Relaxed structures: MgS

The crystal structure of MgS was changed from P3m1 to P63mc, rocksalt, wurtzite or zinc blende. The composition was held, and the atoms and the lattice relaxed within each structure's symmetry.

MgS (P3m1), relaxed in vdW-DF3-opt2 (Quantum ESPRESSO):
{"group": "P3m1", "cell": {"a": 4.011, "c": 45.65}, "sites": [["Mg", "1a", 0, 0, 0.1428], ["Mg", "1a", 0, 0, 0.4285], ["Mg", "1a", 0, 0, 0.5712], ["Mg", "1a", 0, 0, 0.857], ["Mg", "1b", "1/3", "2/3", 0.0001], ["Mg", "1b", "1/3", "2/3", 0.2143], ["Mg", "1b", "1/3", "2/3", 0.3569], ["Mg", "1b", "1/3", "2/3", 0.6427], ["Mg", "1b", "1/3", "2/3", 0.7854], ["Mg", "1c", "2/3", "1/3", 0.0712], ["Mg", "1c", "2/3", "1/3", 0.2858], ["Mg", "1c", "2/3", "1/3", 0.5001], ["Mg", "1c", "2/3", "1/3", 0.7143], ["Mg", "1c", "2/3", "1/3", 0.9285], ["S", "1a", 0, 0, 0.1965], ["S", "1a", 0, 0, 0.4823], ["S", "1a", 0, 0, 0.625], ["S", "1a", 0, 0, 0.9108], ["S", "1b", "1/3", "2/3", 0.0538], ["S", "1b", "1/3", "2/3", 0.268], ["S", "1b", "1/3", "2/3", 0.4107], ["S", "1b", "1/3", "2/3", 0.6965], ["S", "1b", "1/3", "2/3", 0.8392], ["S", "1c", "2/3", "1/3", 0.125], ["S", "1c", "2/3", "1/3", 0.3395], ["S", "1c", "2/3", "1/3", 0.5537], ["S", "1c", "2/3", "1/3", 0.7679], ["S", "1c", "2/3", "1/3", 0.9823]]}

MgS (P3m1), relaxed in r2SCAN+D4 (our DFT code):
{"group": "P3m1", "cell": {"a": 3.997, "c": 45.472}, "sites": [["Mg", "1a", 0, 0, 0.1427], ["Mg", "1a", 0, 0, 0.4285], ["Mg", "1a", 0, 0, 0.5712], ["Mg", "1a", 0, 0, 0.857], ["Mg", "1b", "1/3", "2/3", 0.0001], ["Mg", "1b", "1/3", "2/3", 0.2143], ["Mg", "1b", "1/3", "2/3", 0.3569], ["Mg", "1b", "1/3", "2/3", 0.6427], ["Mg", "1b", "1/3", "2/3", 0.7854], ["Mg", "1c", "2/3", "1/3", 0.0712], ["Mg", "1c", "2/3", "1/3", 0.2858], ["Mg", "1c", "2/3", "1/3", 0.5], ["Mg", "1c", "2/3", "1/3", 0.7143], ["Mg", "1c", "2/3", "1/3", 0.9285], ["S", "1a", 0, 0, 0.1965], ["S", "1a", 0, 0, 0.4823], ["S", "1a", 0, 0, 0.625], ["S", "1a", 0, 0, 0.9108], ["S", "1b", "1/3", "2/3", 0.0537], ["S", "1b", "1/3", "2/3", 0.2681], ["S", "1b", "1/3", "2/3", 0.4107], ["S", "1b", "1/3", "2/3", 0.6965], ["S", "1b", "1/3", "2/3", 0.8393], ["S", "1c", "2/3", "1/3", 0.125], ["S", "1c", "2/3", "1/3", 0.3395], ["S", "1c", "2/3", "1/3", 0.5537], ["S", "1c", "2/3", "1/3", 0.768], ["S", "1c", "2/3", "1/3", 0.9823]]}

MgS (P63mc), started as P63mc, relaxed in vdW-DF3-opt2 (Quantum ESPRESSO):
{"group": "P6_3mc", "cell": {"a": 4.015, "c": 13.012}, "sites": [["Mg", "2a", 0, 0, 0.499], ["Mg", "2b", "1/3", "2/3", 0.2498], ["S", "2a", 0, 0, 0.1879], ["S", "2b", "1/3", "2/3", 0.4383]]}

MgS (P63mc), started as P63mc, relaxed in r2SCAN+D4 (our DFT code):
{"group": "P6_3mc", "cell": {"a": 4.002, "c": 12.958}, "sites": [["Mg", "2a", 0, 0, 0.4989], ["Mg", "2b", "1/3", "2/3", 0.2498], ["S", "2a", 0, 0, 0.188], ["S", "2b", "1/3", "2/3", 0.4383]]}

MgS (Fm-3m), relaxed in vdW-DF3-opt2 (Quantum ESPRESSO):
{"group": "Fm-3m", "cell": {"a": 5.198}, "sites": [["Mg", "4a", 0, 0, 0], ["S", "4b", 0, 0, 0.5]]}

MgS (F-43m), relaxed in r2SCAN (our DFT code):
{"group": "F-43m", "cell": {"a": 5.662}, "sites": [["Mg", "4a", 0, 0, 0], ["S", "4c", 0.25, 0.25, 0.25]]}

MgS (F-43m), relaxed in r2SCAN+D4 (our DFT code):
{"group": "F-43m", "cell": {"a": 5.644}, "sites": [["Mg", "4a", 0, 0, 0], ["S", "4c", 0.25, 0.25, 0.25]]}
